Computed properties of Fe3RhNi8 (C2/m)

Fe3RhNi8 was derived from Fe3CoNi8 (C2/m; itself made from Ni3Fe by substitution) by replacing Co by Rh.

Method
The geometry is from PBEsol (VASP, 500 eV cutoff) under symmetry constraints. Single-point runs followed with r2SCAN (VASP) and all-electron LDA (FLEUR). Values from the machine-learned potential MACE-MPA-0 follow a separate relaxation.

Computing times, on virtual CPUs of a shared Intel Xeon server
Method | k-points | One run
PBEsol (VASP) | 7×7×5 | not given
LDA (FLEUR) | 7×7×5 | 28 min on 6 CPUs
r2SCAN (VASP) | 7×7×5 | not given
MACE-MPA-0 | n/a | under 1 s on 1 CPU
One run is the wall time to compute the 12-atom cell from scratch, at fixed geometry with those k-points, plus any analysis of its bands, orbitals and charges, which differs between methods.

The density of states is a broadened average over interpolated bands, and can be 20% or more from the value at the Fermi level itself. The spins were started parallel, and another order may lie lower.

Structure
The crystal is monoclinic (C2/m). Its primitive cell in fractional coordinates:
a, b, c = 4.994, 4.994, 6.098 Å; α, β, γ = 90.37°, 90.37°, 59.74°
Fe 0.8305 0.8305 0.6617
Fe 0.1695 0.1695 0.3383
Fe 0.5 0.5 0
Rh 0 0 0
Ni 0.8319 0.3372 0.6623
Ni 0.6659 0.6659 0.3308
Ni 0.3372 0.8319 0.6623
Ni 0.1681 0.6628 0.3377
Ni 0.6628 0.1681 0.3377
Ni 0.5 0 0
Ni 0.3341 0.3341 0.6692
Ni 0 0.5 0

Properties
Formation energy (eV/atom): PBEsol gives −0.064, MACE-MPA-0 gives −0.075
Spin moment per atom (μB): PBEsol gives 1.18, r2SCAN gives 1.31, LDA gives 1.15
Volume per atom (Å³): PBEsol gives 10.95, MACE-MPA-0 gives 11.53
Bulk modulus (GPa): MACE-MPA-0 gives 209
Density of states within 0.4 eV of E_F (states/eV per atom): PBEsol gives 0.91, r2SCAN gives 0.59, LDA gives 1.02

It has no band gap in PBEsol, and the states at the Fermi level are mainly Ni d.

Stability
At 0 K, MACE-MPA-0 finds no imaginary vibration in a supercell of 48 atoms.